Computed properties of Ag2Li2RhO4 (C2/m)

This crystal was built from K2Li2RhO4 (C2/m) by replacing K by Ag.

VASP relaxed the cell in PBEsol, with PBE PAW potentials (Li_sv, O, Rh_pv, Ag), a 520 eV cutoff, Gaussian smearing of 0.1 eV. A copy was also relaxed with the machine-learned potential SevenNet-l3i5.

Computing times, on virtual CPUs of a shared Intel Xeon server
Method | k-points | One run
PBEsol (VASP) | 10×6×10 | not given
HSE06 (VASP) | 6×3×6 | not given
SevenNet-l3i5 | n/a | 1.3 s on 1 CPU
PBEsol+DMFT (w2dynamics) | 12×12×12 | 12 min on 8 CPUs
One run is the wall time to compute the 9-atom cell from scratch, at fixed geometry with those k-points, plus any analysis of its bands, orbitals and charges, which differs between methods. DMFT's k-points and times are for primitive cells, which can have fewer atoms, and one run covers its bands and all the iterations of its loop.

The cell's proportions changed by 49% as it relaxed. A machine-learned potential finds that this structure, once disturbed, distorts and gains at least 107 meV per atom. The density of states is a broadened average over interpolated bands, and can be 20% or more from the value at the Fermi level itself. Bulk Ag2Li2RhO4 was computed with parallel spins. At its relaxed geometry under PBEsol, one antiparallel start ends about 20 meV per magnetic atom higher, and no other order was tried.

The crystal is monoclinic, C2/m (No. 12), with a = 11.547 Å, b = 3.070 Å, c = 6.926 Å, β = 124.3°. Its sites are Li 4i (0.3455, 0, 0.605); O 4i (0.1997, 0, 0.276), 4i (0.4639, 0, 0.152); Ag 4i (0.1733, 0, 0.789); Rh 2a (0, 0, 0).

Method | Formation energy (eV/atom) | Spin moment per atom (μB) | Volume per atom (Å³) | Density of states at E_F (states/eV per atom)
PBEsol | −0.885 | 0.10 | 11.28 | 0.55
SevenNet-l3i5 | −0.827 | n/a | 11.93 | n/a

It has no band gap in PBEsol, and the states at the Fermi level are mainly Rh d and O p. Dynamical mean-field theory (PBEsol+DMFT in w2dynamics; U = 4.5 eV and J = 0.67 eV on Rh d; a static U of 8 eV on O p) describes the paramagnet at 600 K. Such results depend on U and J, and some true Mott insulators stay metals. The paramagnet is a Fermi liquid. It has a mass enhancement of 1.1 and no large unscreened d moment.

At 0 K, SevenNet-l3i5 finds no imaginary vibration at the zone centre.